Relaxed structures: Ga2Al3P5

In Ga2Al3P5, one Al atom in 9 (site 2 of 2) was replaced by Si, Ge or Cd. All runs used one cell of 30 atoms, in which the atoms and the lattice relaxed.

Ga2Al3P5 (C2), relaxed in r2SCAN (VASP):
{"group": "C2", "cell": {"a": 12.217, "b": 5.464, "c": 8.639, "beta": 134.98}, "sites": [["Al", "2a", 0, 0.3996, 0], ["Al", "4c", 0.1999, 0.4001, 0.5999], ["Ga", "4c", 0.1003, 0.9, 0.8002], ["P", "2b", 0, 0.6503, 0.5], ["P", "4c", 0.1, 0.1499, 0.3001], ["P", "4c", 0.1999, 0.6501, 0.1001]]}

Si substituting for Al (site 2 of 2) in Ga2Al3P5 (C2), 1 in 9, relaxed in r2SCAN (VASP):
30
Lattice="-6.105 0 6.0758 6.0705 0 6.0413 -6.0877 8.2017 0.0172" pbc="T T T"
P -4.274 6.283 0.65
Ga -2.444 4.915 1.208
P -0.644 0.817 1.806
Al -4.897 7.68 2.45
P -3.052 3.545 3.038
Al -1.213 2.183 3.633
Al -7.337 4.925 3.682
P 0.585 3.576 4.218
P -5.512 6.329 4.321
Ga 2.397 2.196 4.815
Ga -3.661 4.915 4.868
Ga -9.739 7.629 4.9
P -1.831 6.283 5.426
P -1.774 0.785 5.487
P -7.941 3.537 5.482
Al -6.105 2.184 6.076
Al -0.017 4.919 6.059
Si -6.105 7.657 6.076
P 1.74 0.785 6.63
P -4.269 3.537 6.669
Ga -2.432 2.196 7.302
Ga -2.471 7.629 7.251
P -6.698 6.329 7.83
P -0.619 3.576 7.899
Al 1.178 2.183 8.484
Al -4.873 4.925 8.47
P -3.07 0.82 9.096
P -3.07 6.293 9.096
Al -7.313 7.68 9.702
P 0.61 0.817 10.311

Si substituting for Al (site 2 of 2) in Ga2Al3P5 (C2), 1 in 9, relaxed in PBEsol (VASP):
30
Lattice="-6.0858 0 6.0661 6.0626 0 6.0428 -6.0742 8.1931 0.0116" pbc="T T T"
P -4.259 6.276 0.645
P -0.65 0.813 1.802
Al -4.887 7.673 2.445
P -3.043 3.554 3.033
Al -1.21 2.182 3.63
Al -7.321 4.918 3.674
P 0.591 3.569 4.216
P -5.494 6.318 4.314
Ga 2.394 2.191 4.813
Ga -3.65 4.912 4.862
Ga -9.71 7.619 4.892
P -1.826 6.276 5.421
P -1.771 0.784 5.484
P -7.926 3.53 5.475
Al -6.086 2.182 6.066
Al -0.012 4.914 6.054
Si -6.086 7.649 6.066
P 1.748 0.784 6.625
P -4.245 3.53 6.657
Ga -2.462 7.619 7.241
Ga -2.417 2.191 7.295
Ga -8.522 4.912 7.27
P -6.677 6.318 7.818
P -0.614 3.569 7.893
Al 1.187 2.182 8.479
Al -4.851 4.918 8.458
P -3.055 0.824 9.087
P -3.055 6.295 9.087
Al -7.285 7.673 9.687
P 0.627 0.813 10.306

Ge substituting for Al (site 2 of 2) in Ga2Al3P5 (C2), 1 in 9, relaxed in r2SCAN (VASP):
30
Lattice="-6.116 0 6.1221 6.094 0 6.1 -6.105 8.2047 0.011" pbc="T T T"
P -4.279 6.291 0.626
Ga -2.461 4.914 1.222
P -0.621 0.822 1.828
Al -4.887 7.672 2.444
P -3.058 3.544 3.061
Al -1.216 2.189 3.655
P 0.599 3.566 4.272
P -5.489 6.275 4.258
Ga 2.427 2.195 4.87
Ga -3.655 4.914 4.9
Ga -9.776 7.64 4.909
P -1.848 0.839 5.5
P -7.946 3.555 5.516
P -1.837 6.291 5.496
Al -6.116 2.185 6.122
Al -0.011 4.924 6.111
Ge -6.116 7.645 6.122
P 1.826 0.839 6.722
P -4.286 3.555 6.728
Ga -2.456 7.64 7.335
Ga -2.449 2.195 7.352
P -0.621 3.566 7.95
P -6.743 6.275 7.986
Al 1.194 2.189 8.567
Al -4.887 4.92 8.562
P -3.069 0.826 9.172
P -3.069 6.292 9.172
Al -1.251 4.92 9.782
Al -7.345 7.672 9.8
P 0.599 0.822 10.394

Ge substituting for Al (site 2 of 2) in Ga2Al3P5 (C2), 1 in 9, relaxed in PBEsol (VASP):
30
Lattice="-6.0993 0 6.1039 6.0843 0 6.0889 -6.0918 8.1967 0.0075" pbc="T T T"
P -4.267 6.284 0.625
Ga -2.455 4.91 1.214
P -0.629 0.817 1.821
Al -4.879 7.669 2.439
P -3.05 3.553 3.052
Al -1.213 2.189 3.645
P 0.603 3.561 4.261
P -5.478 6.272 4.261
Ga 2.421 2.191 4.857
Ga -3.645 4.91 4.89
Ga -9.75 7.63 4.897
P -1.839 0.832 5.491
P -7.935 3.545 5.503
P -1.833 6.284 5.479
Al -6.099 2.183 6.104
Al -0.008 4.919 6.096
Ge -6.099 7.643 6.104
P 1.824 0.832 6.701
P -4.264 3.545 6.705
Ga -2.436 2.191 7.336
Ga -2.449 7.63 7.311
P -0.618 3.561 7.932
P -6.721 6.272 7.947
Al 1.198 2.189 8.547
Al -4.865 4.913 8.533
P -3.057 0.83 9.148
P -3.057 6.294 9.148
Al -1.249 4.913 9.763
Al -7.32 7.669 9.769
P 0.614 0.817 10.372

Cd substituting for Al (site 2 of 2) in Ga2Al3P5 (C2), 1 in 9, relaxed in r2SCAN (VASP):
30
Lattice="-6.1518 0 6.1474 6.1498 0 6.1453 -6.1508 8.2039 0.001" pbc="T T T"
P -4.296 6.291 0.577
Ga -2.473 4.916 1.227
P -0.575 0.817 1.855
Al -4.887 7.642 2.432
P -3.076 3.553 3.074
Al -1.227 2.195 3.678
P -5.487 6.215 4.184
P 0.63 3.534 4.325
Ga 2.493 2.194 4.931
Ga -3.679 4.916 4.92
Ga -9.87 7.673 4.889
P -1.964 0.892 5.486
P -7.971 3.577 5.524
P -1.855 6.291 5.57
Al -6.152 2.185 6.147
Al -0.001 4.92 6.146
Cd -6.152 7.653 6.147
P 1.962 0.892 6.807
P -4.332 3.577 6.771
Ga -2.495 2.194 7.361
Ga -2.434 7.673 7.405
P -0.632 3.534 7.968
P -6.816 6.215 8.11
Al 1.225 2.195 8.615
Al -4.933 4.919 8.635
P -3.077 0.829 9.22
P -3.077 6.291 9.22
Al -1.221 4.919 9.805
Al -7.417 7.642 9.863
P 0.573 0.817 10.438

Cd substituting for Al (site 2 of 2) in Ga2Al3P5 (C2), 1 in 9, relaxed in PBEsol (VASP):
30
Lattice="-6.145 0 6.1371 6.141 0 6.1332 -6.143 8.1873 0.002" pbc="T T T"
P -4.286 6.279 0.575
Ga -2.472 4.905 1.225
P -0.578 0.81 1.851
Al -4.878 7.625 2.431
P -3.072 3.552 3.069
Al -1.227 2.189 3.672
P -5.48 6.207 4.193
P 0.633 3.524 4.318
Ga 2.49 2.188 4.925
Ga -3.673 4.905 4.912
Ga -9.855 7.659 4.884
P -1.954 0.881 5.483
P -7.967 3.57 5.518
P -1.859 6.279 5.562
Al -6.145 2.18 6.137
Al -0.002 4.912 6.135
Cd -6.145 7.64 6.137
P 1.95 0.881 6.787
P -4.322 3.57 6.756
Ga -2.494 2.188 7.345
Ga -2.434 7.659 7.39
P -0.636 3.524 7.953
P -6.81 6.207 8.081
Al 1.223 2.189 8.598
Al -4.928 4.911 8.619
P -3.074 0.837 9.204
P -3.074 6.286 9.204
Al -1.221 4.911 9.789
Al -7.411 7.625 9.843
P 0.574 0.81 10.419
